Monoclinic WMoN2 from first principles

The starting structure is that of MoN (P6_3mc), with half of the Mo replaced by W in one ordered arrangement.

Method
r2SCAN: meta-GGA DFT (VASP), gave the structure
PBEsol: plane-wave DFT (VASP), relaxed for itself
SevenNet-0: machine-learned potential, relaxed for itself

Computing times, on virtual CPUs of a shared server
Method | k-points | One run
r2SCAN (VASP) | 6×6×5 | not given
r2SCAN (GPAW) | 6×6×5 | 18 min on 8 CPUs
PBEsol (VASP) | 6×6×5 | not given
SevenNet-0 | n/a | under 1 s on 1 CPU
One run is the wall time to compute the 16-atom cell from scratch, at fixed geometry with those k-points, plus any analysis of its bands, orbitals and charges, which differs between methods.

The density of states is a broadened average over interpolated bands, and can be 20% or more from the value at the Fermi level itself.

Properties
Property | Method and value
Formation energy (eV/atom) | r2SCAN gives −0.424, PBEsol gives −0.535, SevenNet-0 gives −0.378
Volume per atom (Å³) | r2SCAN gives 10.19, PBEsol gives 9.94, SevenNet-0 gives 10.37
Bulk modulus (GPa) | SevenNet-0 gives 367
Density of states within 0.4 eV of E_F (states/eV per atom) | r2SCAN gives 0.31, PBEsol gives 0.39

It has no band gap in r2SCAN, and the states at the Fermi level are mainly Mo d and W d.

Stability
At 0 K, SevenNet-0 finds no imaginary vibration at the zone centre.

Structure
The crystal is monoclinic (Cc). Its primitive cell in fractional coordinates:
a, b, c = 5.783, 5.783, 5.658 Å; α, β, γ = 90.01°, 90.01°, 120.5°
N 0.6642 0.8253 0.2421
N 0.8359 0.1703 0.7666
N 0.8253 0.6642 0.7421
N 0.1636 0.3402 0.2417
N 0.1703 0.8359 0.2666
N 0.3402 0.1636 0.7417
N 0.3339 0.6637 0.7861
N 0.6637 0.3339 0.2861
Mo 0.5031 0.9726 0.5109
Mo 0.9726 0.5031 0.0109
Mo 0.9941 0.0198 0.5066
Mo 0.0198 0.9941 0.0066
W 0.028 0.5068 0.5107
W 0.5019 0.4766 0.0082
W 0.5068 0.028 0.0107
W 0.4766 0.5019 0.5082